Relaxed structures: HfWN2

Biaxial strain was applied to HfWN2 in the (0001) plane. Positive strain is tensile. The atoms and the rest of the lattice relaxed, so that the only stress is the imposed one.

HfWN2 (P-6), relaxed in r2SCAN (VASP):
{"group": "P-6", "cell": {"a": 5.231, "c": 5.827}, "sites": [["Hf", "1b", 0, 0, 0.5], ["Hf", "2i", "2/3", "1/3", 0.2497], ["N", "3j", 0.0094, 0.3887, 0], ["N", "3k", 0.0116, 0.4071, 0.5], ["W", "1a", 0, 0, 0], ["W", "2h", "1/3", "2/3", 0.2484]]}

HfWN2 (P-6), relaxed in LAK (VASP):
{"group": "P-6", "cell": {"a": 5.265, "c": 5.885}, "sites": [["Hf", "1b", 0, 0, 0.5], ["Hf", "2i", "2/3", "1/3", 0.2499], ["N", "3j", 0.0088, 0.3888, 0], ["N", "3k", 0.0115, 0.4064, 0.5], ["W", "1a", 0, 0, 0], ["W", "2h", "1/3", "2/3", 0.248]]}

HfWN2 (P-6), +0.75% biaxial strain in the (0001) plane, relaxed in r2SCAN (VASP):
{"group": "P-6", "cell": {"a": 5.27, "c": 5.806}, "sites": [["Hf", "1b", 0, 0, 0.5], ["Hf", "2i", "2/3", "1/3", 0.2497], ["N", "3j", 0.0096, 0.3878, 0], ["N", "3k", 0.012, 0.4063, 0.5], ["W", "1a", 0, 0, 0], ["W", "2h", "1/3", "2/3", 0.2483]]}

HfWN2 (P-6), +0.75% biaxial strain in the (0001) plane, relaxed in PBE (VASP):
{"group": "P-6", "cell": {"a": 5.295, "c": 5.831}, "sites": [["Hf", "1b", 0, 0, 0.5], ["Hf", "2i", "2/3", "1/3", 0.2497], ["N", "3j", 0.0109, 0.3881, 0], ["N", "3k", 0.0125, 0.407, 0.5], ["W", "1a", 0, 0, 0], ["W", "2h", "1/3", "2/3", 0.2489]]}

HfWN2 (P-6), +0.75% biaxial strain in the (0001) plane, relaxed in PBEsol (CP2K):
{"group": "P-6", "cell": {"a": 5.235, "c": 5.776}, "sites": [["Hf", "1b", 0, 0, 0.5], ["Hf", "2i", "2/3", "1/3", 0.2496], ["N", "3j", 0.0117, 0.3895, 0], ["N", "3k", 0.0129, 0.409, 0.5], ["W", "1a", 0, 0, 0], ["W", "2h", "1/3", "2/3", 0.2492]]}

HfWN2 (P-6), +1.5% biaxial strain in the (0001) plane, relaxed in r2SCAN (VASP):
{"group": "P-6", "cell": {"a": 5.309, "c": 5.787}, "sites": [["Hf", "1b", 0, 0, 0.5], ["Hf", "2i", "2/3", "1/3", 0.2497], ["N", "3j", 0.0098, 0.3869, 0], ["N", "3k", 0.0124, 0.4057, 0.5], ["W", "1a", 0, 0, 0], ["W", "2h", "1/3", "2/3", 0.2481]]}

HfWN2 (P-6), +1.5% biaxial strain in the (0001) plane, relaxed in PBE (VASP):
{"group": "P-6", "cell": {"a": 5.334, "c": 5.811}, "sites": [["Hf", "1b", 0, 0, 0.5], ["Hf", "2i", "2/3", "1/3", 0.2497], ["N", "3j", 0.0112, 0.3872, 0], ["N", "3k", 0.0129, 0.4063, 0.5], ["W", "1a", 0, 0, 0], ["W", "2h", "1/3", "2/3", 0.2489]]}

HfWN2 (P-6), +1.5% biaxial strain in the (0001) plane, relaxed in PBEsol (CP2K):
{"group": "P-6", "cell": {"a": 5.274, "c": 5.757}, "sites": [["Hf", "1b", 0, 0, 0.5], ["Hf", "2i", "2/3", "1/3", 0.2497], ["N", "3j", 0.0121, 0.3886, 0], ["N", "3k", 0.0133, 0.4083, 0.5], ["W", "1a", 0, 0, 0], ["W", "2h", "1/3", "2/3", 0.2492]]}

HfWN2 (P-6), +2.25% biaxial strain in the (0001) plane, relaxed in r2SCAN (VASP):
{"group": "P-6", "cell": {"a": 5.349, "c": 5.768}, "sites": [["Hf", "1b", 0, 0, 0.5], ["Hf", "2i", "2/3", "1/3", 0.2498], ["N", "3j", 0.01, 0.3861, 0], ["N", "3k", 0.0127, 0.405, 0.5], ["W", "1a", 0, 0, 0], ["W", "2h", "1/3", "2/3", 0.248]]}

HfWN2 (P-6), +2.25% biaxial strain in the (0001) plane, relaxed in PBE (VASP):
{"group": "P-6", "cell": {"a": 5.374, "c": 5.793}, "sites": [["Hf", "1b", 0, 0, 0.5], ["Hf", "2i", "2/3", "1/3", 0.2497], ["N", "3j", 0.0115, 0.3864, 0], ["N", "3k", 0.0133, 0.4057, 0.5], ["W", "1a", 0, 0, 0], ["W", "2h", "1/3", "2/3", 0.2489]]}

HfWN2 (P-6), +2.25% biaxial strain in the (0001) plane, relaxed in LAK (VASP):
{"group": "P-6", "cell": {"a": 5.383, "c": 5.828}, "sites": [["Hf", "1b", 0, 0, 0.5], ["Hf", "2i", "2/3", "1/3", 0.25], ["N", "3j", 0.009, 0.3862, 0], ["N", "3k", 0.0127, 0.4044, 0.5], ["W", "1a", 0, 0, 0], ["W", "2h", "1/3", "2/3", 0.2472]]}

HfWN2 (P-6), +2.25% biaxial strain in the (0001) plane, relaxed in PBEsol (CP2K):
{"group": "P-6", "cell": {"a": 5.313, "c": 5.739}, "sites": [["Hf", "1b", 0, 0, 0.5], ["Hf", "2i", "2/3", "1/3", 0.2497], ["N", "3j", 0.0125, 0.3879, 0], ["N", "3k", 0.0137, 0.4076, 0.5], ["W", "1a", 0, 0, 0], ["W", "2h", "1/3", "2/3", 0.2493]]}

HfWN2 (P-6), +2.25% biaxial strain in the (0001) plane, other dimensions held, relaxed in r2SCAN (VASP):
{"group": "P-6", "cell": {"a": 5.349, "c": 5.827}, "sites": [["Hf", "1b", 0, 0, 0.5], ["Hf", "2i", "2/3", "1/3", 0.2498], ["N", "3j", 0.0099, 0.3859, 0], ["N", "3k", 0.0126, 0.405, 0.5], ["W", "1a", 0, 0, 0], ["W", "2h", "1/3", "2/3", 0.2482]]}

HfWN2 (P-6), +2.25% biaxial strain in the (0001) plane, other dimensions held, relaxed in PBE (VASP):
{"group": "P-6", "cell": {"a": 5.374, "c": 5.851}, "sites": [["Hf", "1b", 0, 0, 0.5], ["Hf", "2i", "2/3", "1/3", 0.2498], ["N", "3j", 0.0114, 0.3863, 0], ["N", "3k", 0.0132, 0.4057, 0.5], ["W", "1a", 0, 0, 0], ["W", "2h", "1/3", "2/3", 0.249]]}

HfWN2 (P-6), +2.25% biaxial strain in the (0001) plane, other dimensions held, relaxed in PBEsol (CP2K):
{"group": "P-6", "cell": {"a": 5.313, "c": 5.796}, "sites": [["Hf", "1b", 0, 0, 0.5], ["Hf", "2i", "2/3", "1/3", 0.2497], ["N", "3j", 0.0124, 0.3878, 0], ["N", "3k", 0.0136, 0.4077, 0.5], ["W", "1a", 0, 0, 0], ["W", "2h", "1/3", "2/3", 0.2494]]}
